PtPdTe2Se2 (P2/m)

This crystal was built from PtPdTe4 (P2/m; itself made from PdTe2 by substitution) by making a 1 + 1 superlattice of Te and Se (010) planes ({11-20} on the underlying hexagonal axes).

Method
Our DFT code relaxed the cell in PBE+D3(BJ), with our DFT code's soft PAW datasets, plane waves to 420 eV, Gaussian smearing of 0.1 eV.

Computing times, on virtual CPUs of a shared Intel Xeon (Granite Rapids) server
Method | k-points | One run
PBE+D3(BJ) (our DFT code) | 10×8×6 | 4.8 min on 1 CPU
r2SCAN (VASP) | 10×8×6 | not given
One run is the wall time to compute the 6-atom cell from scratch, at fixed geometry with those k-points, plus any analysis of its bands, orbitals and charges, which differs between methods.

The density of states is a broadened average over interpolated bands, and can be 20% or more from the value at the Fermi level itself.

Properties
Method | Formation energy (eV/atom) | Volume per atom (Å³) | Density of states within 0.4 eV of E_F (states/eV per atom)
PBE+D3(BJ) | −0.329 | 21.94 | 0.41

It has no band gap in PBE+D3(BJ).

Structure
data_PtPdTe2Se2
_symmetry_space_group_name_H-M 'P2/m'
_symmetry_Int_Tables_number 10
_cell_length_a 4.987
_cell_length_b 3.882
_cell_length_c 6.801
_cell_angle_alpha 90
_cell_angle_beta 91.5
_cell_angle_gamma 90
loop_
_atom_site_label
_atom_site_fract_x
_atom_site_fract_y
_atom_site_fract_z
Pd1 0 0.5 0
Se1 0.2433 0.5 0.6718
Te1 0.291 0 0.176
Pt1 0 0 0.5